Relaxed structures: TiMo3Se7Te

One point defect at a time was put into TiMo3Se7Te: Mo-on-Se antisite (site 2 of 7); O interstitial. The perfect cell has 24 atoms. Its lattice was held, and the atoms relaxed.

TiMo3Se7Te (P1), relaxed in r2SCAN+rVV10:
24
Lattice="0.0001 6.7338 0 1.2175 3.3669 -5.738 -13.4264 -1.6837 0.1429" pbc="T T T"
Te -7.072 3.367 -5.503
Te -7.072 6.734 -5.503
Se -0.52 5.05 -5.099
Se -0.52 8.417 -5.099
Ti -2.33 3.367 -4.574
Ti -2.33 6.734 -4.574
Mo -9.305 3.367 -3.954
Mo -9.305 6.734 -3.954
Se -11.109 1.684 -3.37
Se -11.109 5.051 -3.37
Se -4.328 3.367 -2.895
Se -4.328 6.734 -2.895
Se -7.898 1.683 -2.682
Se -7.898 5.05 -2.682
Se -1.176 3.367 -2.231
Se -1.176 6.733 -2.231
Mo -2.951 1.683 -1.59
Mo -2.951 5.05 -1.59
Mo -9.906 1.684 -1.14
Mo -9.906 5.05 -1.14
Se -11.677 0 -0.48
Se -11.677 3.367 -0.48
Se -4.98 1.683 -0.055
Se -4.98 5.05 -0.055

A neutral Mo-on-Se antisite (site 2 of 7) in TiMo3Se7Te (P1), 24-atom cell, relaxed in r2SCAN+rVV10 (doubtful: the cells may differ in a second way, such as a distortion that only some of them made, so their differences needn't come from the stated change):
24
Lattice="0.0001 6.7338 0 1.2175 3.3669 -5.738 -13.4264 -1.6837 0.1429" pbc="T T T"
Mo -4.12 4.227 -5.439
Se -3.973 8.468 -4.975
Mo -9.08 3.398 -4.754
Mo -9.073 6.762 -4.763
Se -0.733 5.129 -4.256
Se -0.757 8.425 -4.261
Se -10.895 1.711 -4.188
Se -10.883 5.081 -4.165
Ti -2.53 6.705 -3.692
Ti -2.423 3.413 -3.6
Se -7.674 1.715 -3.495
Se -7.66 5.08 -3.499
Se -4.567 3.434 -2.132
Se -4.667 6.75 -2.056
Mo -9.678 1.722 -1.957
Mo -9.645 5.069 -1.942
Se -1.43 6.795 -1.398
Se -11.438 0.021 -1.295
Se -11.447 3.405 -1.295
Se -1.323 3.436 -1.329
Mo -3.183 5.069 -0.796
Mo -3.213 1.768 -0.746
Te -8.075 0.061 -0.56
Te -8.038 3.362 -0.55

A neutral Mo-on-Se antisite (site 2 of 7) in TiMo3Se7Te (P1), 24-atom cell, relaxed in rVV10 (doubtful: the cells may differ in a second way, such as a distortion that only some of them made, so their differences needn't come from the stated change):
24
Lattice="-0.0004 6.8353 0 1.2344 3.4176 -5.8269 -13.4599 -1.708 0.1781" pbc="T T T"
Mo -4.083 4.288 -5.499
Se -3.977 8.564 -5.044
Mo -9.12 3.464 -4.801
Mo -9.111 6.878 -4.815
Se -0.692 5.192 -4.314
Se -0.695 8.537 -4.313
Se -10.963 1.75 -4.229
Se -10.953 5.173 -4.207
Ti -2.501 6.811 -3.721
Ti -2.386 3.439 -3.644
Se -7.685 1.755 -3.524
Se -7.671 5.172 -3.527
Se -4.573 3.481 -2.171
Se -4.682 6.826 -2.091
Mo -9.725 1.765 -1.964
Mo -9.696 5.161 -1.951
Se -1.375 6.878 -1.405
Se -11.515 0.038 -1.29
Se -11.525 3.471 -1.292
Se -1.273 3.481 -1.341
Mo -3.192 1.775 -0.765
Mo -3.165 5.128 -0.796
Te -8.099 0.077 -0.543
Te -8.053 3.433 -0.538

A neutral O interstitial in TiMo3Se7Te (P1), 24-atom cell, relaxed in r2SCAN+rVV10:
25
Lattice="0.0001 6.7338 0 1.2175 3.3669 -5.738 -13.4264 -1.6837 0.1429" pbc="T T T"
Se -3.708 5.143 -5.617
Te -7.155 3.328 -5.457
Te -7.144 6.694 -5.456
Se -0.372 8.382 -5.153
Se -0.502 4.825 -5.148
Ti -2.076 6.732 -4.619
Ti -2.417 3.19 -4.525
Mo -9.389 3.313 -3.919
Mo -9.38 6.687 -3.916
O -2.997 8.054 -3.75
Se -11.183 1.629 -3.325
Se -11.188 5.002 -3.332
Se -4.453 3.372 -2.793
Se -7.992 4.993 -2.651
Se -7.971 1.638 -2.642
Se -4.727 6.528 -2.387
Se -1.173 3.268 -2.232
Se -1.191 6.571 -2.223
Mo -3.041 1.617 -1.619
Mo -2.919 4.901 -1.527
Mo -9.975 1.641 -1.098
Mo -9.981 5.005 -1.099
Se -11.751 -0.043 -0.449
Se -11.75 3.321 -0.442
Se -5.217 5.314 -0.398

A neutral O interstitial in TiMo3Se7Te (P1), 24-atom cell, relaxed in rVV10:
25
Lattice="-0.0004 6.8353 0 1.2344 3.4176 -5.8269 -13.4599 -1.708 0.1781" pbc="T T T"
Se -3.726 5.227 -5.699
Te -7.133 3.382 -5.509
Te -7.117 6.799 -5.509
Se -0.477 4.899 -5.222
Se -0.339 8.501 -5.228
Ti -2.074 6.833 -4.682
Ti -2.417 3.239 -4.586
Mo -9.403 3.364 -3.951
Mo -9.391 6.791 -3.946
O -3 8.171 -3.808
Se -11.231 5.08 -3.353
Se -11.226 1.656 -3.346
Se -4.489 3.422 -2.843
Se -7.955 1.666 -2.653
Se -7.982 5.068 -2.664
Se -4.753 6.628 -2.429
Se -1.146 3.315 -2.267
Se -1.168 6.663 -2.252
Mo -3.045 1.646 -1.643
Mo -2.925 4.964 -1.544
Mo -9.994 1.67 -1.085
Mo -10.002 5.084 -1.086
Se -11.801 -0.039 -0.428
Se -11.798 3.374 -0.419
Se -5.253 5.386 -0.393
